Relaxed structures: LiCuIn2Se4

The amount of Ti in LiCuIn2Se4 was varied, by putting it in place of one In atom (site 1 of 2) in cells of 32 and 16 atoms. In each cell the atoms and the lattice relaxed.

LiCuIn2Se4 (I-4), relaxed in PBEsol (GPAW):
{"group": "I-4", "cell": {"a": 5.831, "c": 11.716}, "sites": [["Cu", "2a", 0, 0, 0], ["In", "2b", 0, 0, 0.5], ["In", "2d", 0, 0.5, 0.75], ["Li", "2c", 0, 0.5, 0.25], ["Se", "8g", 0.2287, 0.2414, 0.1212]]}

Ti substituting for In (site 1 of 2) in LiCuIn2Se4 (I-4), 12.5% Ti, spin-polarized, relaxed in PBEsol (GPAW):
{"group": "I-4", "cell": {"a": 8.217, "c": 23.41}, "sites": [["Cu", "4e", 0, 0, 0.2497], ["Cu", "4f", 0, 0.5, 0.5006], ["In", "2a", 0, 0, 0], ["In", "2c", 0, 0.5, 0.25], ["In", "2d", 0, 0.5, 0.75], ["In", "8g", 0.2473, 0.2499, 0.1249], ["Li", "8g", 0.2425, 0.7506, 0.6233], ["Se", "8g", 0.0005, 0.252, 0.5567], ["Se", "8g", 0.0074, 0.2347, 0.3108], ["Se", "8g", 0.0088, 0.2354, 0.8113], ["Se", "8g", 0.0102, 0.7347, 0.0604], ["Ti", "2b", 0, 0, 0.5]]}

Ti substituting for In (site 1 of 2) in LiCuIn2Se4 (I-4), 25% Ti, spin-polarized, relaxed in PBEsol (GPAW):
16
Lattice="2.9039 2.8747 -5.8545 2.9039 2.8747 5.8545 5.8116 -5.7532 0" pbc="T T T"
Cu 2.904 2.875 -5.842
Li 8.702 -0.1 -2.923
Li 2.918 0.096 -2.923
Se 7.25 -1.43 -1.331
Se 4.37 1.427 -1.331
Cu 5.81 -0.002 -0.007
Ti 2.904 2.875 0.003
Se 7.232 -4.318 1.34
Se 4.387 4.314 1.34
Se 4.516 -1.429 1.426
Se 7.103 1.425 1.426
In 2.94 0.007 2.919
In 8.679 -0.011 2.919
Se 7.28 -1.606 4.425
Se 4.339 1.602 4.425
In 5.81 -0.002 5.842
